Crystal record: Ni3RuPt2 (C2/m)

This crystal was built from NiPt (R-3m; itself made from Ni by substitution) by replacing 33.3% of the Pt by Ru in an ordered pattern.

The DFT code relaxed the cell in PBEsol, with the DFT code's soft PAW datasets, plane waves to 420 eV, Gaussian smearing of 0.1 eV. A copy was also relaxed with the machine-learned potential MACE-MPA-0 and r2SCAN.

Computing times, on virtual CPUs of a shared Intel Xeon (Granite Rapids) server
Method | k-points | One run
PBEsol | 9×9×9 | 36 s on 16 CPUs
r2SCAN | 9×9×9 | 91 s on 12 CPUs
MACE-MPA-0 | n/a | under 1 s on 1 CPU
One run is the wall time to compute the 6-atom cell from scratch, at fixed geometry with those k-points, plus any analysis of its bands, orbitals and charges, which differs between methods.

The density of states is a broadened average over interpolated bands, and can be 20% or more from the value at the Fermi level itself. Bulk Ni3RuPt2 was computed with parallel spins. At its relaxed geometry under PBEsol, the lower of two antiparallel starts ends within 15 meV per magnetic atom, so the true order is left open.

data_Ni3RuPt2
_symmetry_space_group_name_H-M 'C2/m'
_symmetry_Int_Tables_number 12
_cell_length_a 4.596
_cell_length_b 7.959
_cell_length_c 4.422
_cell_angle_alpha 90
_cell_angle_beta 110.27
_cell_angle_gamma 90
loop_
_atom_site_label
_atom_site_fract_x
_atom_site_fract_y
_atom_site_fract_z
Ni1 0 0 0
Ni2 0 0.3406 0
Ru1 0 0.5 0.5
Pt1 0 0.167 0.5

Property | Method and value
Formation energy (eV/atom) | PBEsol gives 0.019, MACE-MPA-0 gives 0.015
Bulk modulus (GPa) | MACE-MPA-0 gives 230
Density of states within 0.4 eV of E_F (states/eV per atom) | PBEsol gives 1.53, r2SCAN gives 0.95

At 0 K, MACE-MPA-0 finds no imaginary vibration in a supercell of 48 atoms.